Crystal record: Zn3SeTe2 (I-4m2)

This crystal was derived from Cd3SeTe2 (I-4m2; itself made from CdTe by substitution) by replacing Cd by Zn.

Method
Structure relaxed by PBEsol in our DFT code. Also run on that structure: the hybrid HSE06 (VASP). Relaxed separately: r2SCAN+rVV10+SOC (our DFT code) and the machine-learned potential SevenNet-0.

Computing times, on virtual CPUs of a shared Intel Xeon (Granite Rapids) server
Method | k-points | One run
PBEsol (our DFT code) | 6×6×6 | 62 s on 1 CPU
r2SCAN+rVV10+SOC (our DFT code) | 6×6×6 | 2.1 min on 4 CPUs
HSE06 (VASP) | 3×3×3 | not given
SevenNet-0 | n/a | under 1 s on 1 CPU
One run is the wall time to compute the 6-atom cell from scratch, at fixed geometry with those k-points, plus any analysis of its bands, orbitals and charges, which differs between methods.

Structure
data_Zn3SeTe2
_symmetry_space_group_name_H-M 'I-4m2'
_symmetry_Int_Tables_number 119
_cell_length_a 4.199
_cell_length_b 4.199
_cell_length_c 17.689
_cell_angle_alpha 90
_cell_angle_beta 90
_cell_angle_gamma 90
loop_
_atom_site_label
_atom_site_fract_x
_atom_site_fract_y
_atom_site_fract_z
Se1 0.5 0 0.25
Zn1 0 0 0.1749
Zn2 0 0 0.5
Te1 0 0.5 0.0874

Properties
Property | PBEsol | HSE06 | r2SCAN+rVV10+SOC | SevenNet-0
Band gap (eV) | 1.03 | 2.11 | 1.35 | n/a
Formation energy (eV/atom) | −0.471 | n/a | −0.602 | −0.555
Volume per atom (Å³) | 25.99 | n/a | 26.16 | 27.53
Bulk modulus (GPa) | 54 | n/a | 57 | 46
Harmonic-mean electron mass (m_e) | 0.084 | n/a | n/a | n/a
Harmonic-mean hole mass (m_e) | 0.19 | n/a | n/a | n/a
Shear modulus (GPa) | 25 | n/a | 26 | 17
Debye temperature from elasticity (K) | 238 | n/a | 242 | 196

In PBEsol the gap is direct; the valence edge is mainly Te p; the conduction edge is mainly Zn s and Te s.

Stability
At 0 K, PBEsol finds no imaginary vibration at the zone centre.